Orthorhombic Ta2Nb2C2TeS from first principles

Ta2Nb2C2TeS was modelled from TaNbCTe (Imm2; itself made from TaP by substitution) by making a 1 + 1 superlattice of Te and S (010) planes (on the ordered crystal's own axes).

The geometry is from PBE (VASP, 520 eV cutoff) under symmetry constraints. Values from the machine-learned potential PET-OMAD-S and r2SCAN (GPAW) follow a separate relaxation.

Computing times, on virtual CPUs of a shared server
Method | k-points | One run
PBE (VASP) | 11×11×3 | not given
r2SCAN (GPAW) | 11×11×3 | 2.6 min on 8 CPUs
PET-OMAD-S | n/a | under 1 s on 1 CPU
One run is the wall time to compute the 8-atom cell from scratch, at fixed geometry with those k-points, plus any analysis of its bands, orbitals and charges, which differs between methods.

The density of states is a broadened average over interpolated bands, and can be 20% or more from the value at the Fermi level itself. The formation energy's elemental references include diamond-cubic C and the S8 molecule.

Property | PBE | PET-OMAD-S | r2SCAN
Formation energy (eV/atom) | −0.310 | −0.390 | −0.399
Volume per atom (Å³) | 14.99 | 14.60 | 14.86
Density of states within 0.4 eV of E_F (states/eV per atom) | 0.43 | n/a | 0.34

It has no band gap in PBE, and the states at the Fermi level are mainly Nb d and Ta d.

At 0 K, PET-OMAD-S finds it unstable, with imaginary vibration at the zone centre (down to 34i cm⁻¹).

The crystal is orthorhombic (Pmm2). Its primitive cell in extended XYZ format, in Å:
8
Lattice="0 3.1081 0 0 0 3.2373 11.9179 0 0" pbc="T T T"
C 0.784 1.554 0
C 7.142 0 1.619
Nb 2.412 0 0
Nb 8.885 1.554 1.619
S 9.97 0 0
Te 4.068 1.554 1.619
Ta 6.49 1.554 0
Ta 0.007 0 1.619